Relaxed structures: Ni3S4

In Ni3S4, every Ni atom was replaced by Co or Pt. Each began in the structure of Ni3S4, and the atoms and the lattice relaxed within its symmetry.

Pt3S4 (Fd-3m), held on the lattice of Ni3S4, relaxed in PBEsol (VASP):
{"group": "Fd-3m", "origin": 2, "cell": {"a": 9.308}, "sites": [["Pt", "8a", 0.125, 0.125, 0.125], ["Pt", "16d", 0, 0, 0.5], ["S", "32e", 0.008, 0.008, 0.742]]}
